Relaxed structures: K4NiO4

In K4NiO4, the spins of the Ni atoms were started parallel, alternating in sign from one plane of Ni to the next, or absent. Indices refer to the conventional cell of the ordered crystal (C2/m). The atoms, the lattice and the sizes of the moments relaxed in each state.

K4NiO4 (C2/m), spins ferromagnetic, relaxed in r2SCAN (VASP):
{"group": "C2/m", "cell": {"a": 8.822, "b": 6.226, "c": 5.922, "beta": 104.21}, "sites": [["K", "4i", 0.1227, 0.5, 0.8534], ["K", "4i", 0.1885, 0, 0.599], ["Ni", "2a", 0, 0, 0], ["O", "8j", 0.1032, 0.2045, 0.1952]]}

K4NiO4 (C2/m), spins ferromagnetic, relaxed in PBEsol (Quantum ESPRESSO):
{"group": "C2/m", "cell": {"a": 8.795, "b": 6.145, "c": 5.911, "beta": 104.9}, "sites": [["K", "4i", 0.1233, 0.5, 0.8538], ["K", "4i", 0.1884, 0, 0.5972], ["Ni", "2a", 0, 0, 0], ["O", "8j", 0.1047, 0.2066, 0.1959]]}

K4NiO4 (C2/m), spins alternating (001) planes, relaxed in r2SCAN (VASP):
{"group": "C2/m", "cell": {"a": 8.821, "b": 6.226, "c": 5.922, "beta": 104.2}, "sites": [["K", "4i", 0.1227, 0.5, 0.8534], ["K", "4i", 0.1885, 0, 0.5989], ["Ni", "2a", 0, 0, 0], ["O", "8j", 0.1032, 0.2045, 0.1951]]}

K4NiO4 (C2/m), spins alternating (001) planes, relaxed in PBEsol (Quantum ESPRESSO):
{"group": "C2/m", "cell": {"a": 8.793, "b": 6.147, "c": 5.918, "beta": 104.91}, "sites": [["K", "4i", 0.1232, 0.5, 0.8542], ["K", "4i", 0.1885, 0, 0.5967], ["Ni", "2a", 0, 0, 0], ["O", "8j", 0.105, 0.2066, 0.1955]]}

K4NiO4 (C2/m), spins alternating (010) planes, relaxed in r2SCAN (VASP):
{"group": "C2/m", "cell": {"a": 8.824, "b": 6.226, "c": 5.922, "beta": 104.21}, "sites": [["K", "4i", 0.1227, 0.5, 0.8533], ["K", "4i", 0.1885, 0, 0.599], ["Ni", "2a", 0, 0, 0], ["O", "8j", 0.1031, 0.2045, 0.1951]]}

K4NiO4 (C2/m), spins alternating (010) planes, relaxed in PBEsol (Quantum ESPRESSO):
{"group": "C2/m", "cell": {"a": 8.802, "b": 6.147, "c": 5.92, "beta": 104.9}, "sites": [["K", "4i", 0.1237, 0.5, 0.8551], ["K", "4i", 0.1887, 0, 0.5968], ["Ni", "2a", 0, 0, 0], ["O", "8j", 0.1041, 0.2066, 0.1962]]}

K4NiO4 (started in C2/m), spins alternating (110) planes, relaxed in r2SCAN (VASP):
{"group": "P-1", "cell": {"a": 5.396, "b": 5.401, "c": 5.922, "alpha": 78.42, "beta": 78.44, "gamma": 70.44}, "sites": [["K", "2i", 0.1884, 0.1886, 0.4011], ["K", "2i", 0.3773, 0.3774, 0.8534], ["Ni", "1a", 0, 0, 0], ["O", "2i", 0.1013, 0.6924, 0.1952], ["O", "2i", 0.3077, 0.8986, 0.8049]]}

K4NiO4 (started in C2/m), spins alternating (110) planes, relaxed in PBEsol (Quantum ESPRESSO):
{"group": "P-1", "cell": {"a": 5.354, "b": 5.373, "c": 5.913, "alpha": 77.91, "beta": 77.89, "gamma": 70.04}, "sites": [["K", "2i", 0.188, 0.1892, 0.4031], ["K", "2i", 0.3767, 0.3766, 0.8547], ["Ni", "1a", 0, 0, 0], ["O", "2i", 0.1017, 0.6895, 0.1959], ["O", "2i", 0.3106, 0.8974, 0.8034]]}

K4NiO4 (C2/m), no spin, relaxed in r2SCAN (VASP):
{"group": "C2/m", "cell": {"a": 8.812, "b": 6.207, "c": 5.917, "beta": 104.07}, "sites": [["K", "4i", 0.1239, 0.5, 0.8488], ["K", "4i", 0.1871, 0, 0.6035], ["Ni", "2a", 0, 0, 0], ["O", "8j", 0.1026, 0.2053, 0.1963]]}

K4NiO4 (C2/m), no spin, relaxed in PBEsol (Quantum ESPRESSO):
{"group": "C2/m", "cell": {"a": 8.776, "b": 6.137, "c": 5.902, "beta": 104.71}, "sites": [["K", "4i", 0.1237, 0.5, 0.8514], ["K", "4i", 0.188, 0, 0.5994], ["Ni", "2a", 0, 0, 0], ["O", "8j", 0.1043, 0.2069, 0.1965]]}
